Relaxed structures: Ca2Ir2GaSi

In Ca2Ir2GaSi, every Ga atom was replaced by Al or Zn. Each began in the structure of Ca2Ir2GaSi, and the atoms and the lattice relaxed within its symmetry.

Ca2Ir2GaSi (P4mm), relaxed in WC (GPAW):
{"group": "P4mm", "cell": {"a": 4.181, "c": 6.903}, "sites": [["Ca", "1a", 0, 0, 0.9993], ["Ca", "1b", 0.5, 0.5, 0.3538], ["Ga", "1a", 0, 0, 0.474], ["Ir", "2c", 0, 0.5, 0.6846], ["Si", "1b", 0.5, 0.5, 0.8548]]}

Ca2Ir2GaSi (P4mm), relaxed in revTPSS (VASP):
{"group": "P4mm", "cell": {"a": 4.172, "c": 6.955}, "sites": [["Ca", "1a", 0, 0, 0.9988], ["Ca", "1b", 0.5, 0.5, 0.3547], ["Ga", "1a", 0, 0, 0.477], ["Ir", "2c", 0, 0.5, 0.6838], ["Si", "1b", 0.5, 0.5, 0.8532]]}

Ca2Ir2GaSi (P4mm), relaxed in LDA (SIESTA):
{"group": "P4mm", "cell": {"a": 4.141, "c": 6.753}, "sites": [["Ca", "1a", 0, 0, 0.9988], ["Ca", "1b", 0.5, 0.5, 0.3534], ["Ga", "1a", 0, 0, 0.4702], ["Ir", "2c", 0, 0.5, 0.6843], ["Si", "1b", 0.5, 0.5, 0.8601]]}

Ca2Ir2AlSi (P4mm), relaxed in PBEsol (our DFT code):
{"group": "P4mm", "cell": {"a": 4.184, "c": 6.962}, "sites": [["Al", "1a", 0, 0, 0.4897], ["Ca", "1a", 0, 0, 0.9959], ["Ca", "1b", 0.5, 0.5, 0.3485], ["Ir", "2c", 0, 0.5, 0.6831], ["Si", "1b", 0.5, 0.5, 0.8508]]}

Ca2Ir2AlSi (P4mm), relaxed in WC (GPAW):
{"group": "P4mm", "cell": {"a": 4.196, "c": 6.962}, "sites": [["Al", "1a", 0, 0, 0.4891], ["Ca", "1a", 0, 0, 0.9964], ["Ca", "1b", 0.5, 0.5, 0.348], ["Ir", "2c", 0, 0.5, 0.6829], ["Si", "1b", 0.5, 0.5, 0.8518]]}

Ca2Ir2AlSi (P4mm), relaxed in revTPSS (VASP):
{"group": "P4mm", "cell": {"a": 4.191, "c": 7.018}, "sites": [["Al", "1a", 0, 0, 0.491], ["Ca", "1a", 0, 0, 0.9954], ["Ca", "1b", 0.5, 0.5, 0.3495], ["Ir", "2c", 0, 0.5, 0.6827], ["Si", "1b", 0.5, 0.5, 0.8499]]}

Ca2Ir2AlSi (P4mm), relaxed in LDA (SIESTA):
{"group": "P4mm", "cell": {"a": 4.159, "c": 6.809}, "sites": [["Al", "1a", 0, 0, 0.4856], ["Ca", "1a", 0, 0, 0.9957], ["Ca", "1b", 0.5, 0.5, 0.3483], ["Ir", "2c", 0, 0.5, 0.6824], ["Si", "1b", 0.5, 0.5, 0.8567]]}

Ca2Ir2ZnSi (P4mm), relaxed in PBEsol (our DFT code):
{"group": "P4mm", "cell": {"a": 4.199, "c": 6.841}, "sites": [["Ca", "1a", 0, 0, 0.9935], ["Ca", "1b", 0.5, 0.5, 0.3635], ["Ir", "2c", 0, 0.5, 0.6859], ["Si", "1b", 0.5, 0.5, 0.8491], ["Zn", "1a", 0, 0, 0.4733]]}

Ca2Ir2ZnSi (P4mm), relaxed in revTPSS (VASP):
{"group": "P4mm", "cell": {"a": 4.198, "c": 6.872}, "sites": [["Ca", "1a", 0, 0, 0.9943], ["Ca", "1b", 0.5, 0.5, 0.3624], ["Ir", "2c", 0, 0.5, 0.6854], ["Si", "1b", 0.5, 0.5, 0.8495], ["Zn", "1a", 0, 0, 0.4742]]}

Ca2Ir2ZnSi (P4mm), relaxed in LDA (SIESTA):
{"group": "P4mm", "cell": {"a": 4.167, "c": 6.643}, "sites": [["Ca", "1a", 0, 0, 0.9947], ["Ca", "1b", 0.5, 0.5, 0.36], ["Ir", "2c", 0, 0.5, 0.6849], ["Si", "1b", 0.5, 0.5, 0.8568], ["Zn", "1a", 0, 0, 0.4701]]}
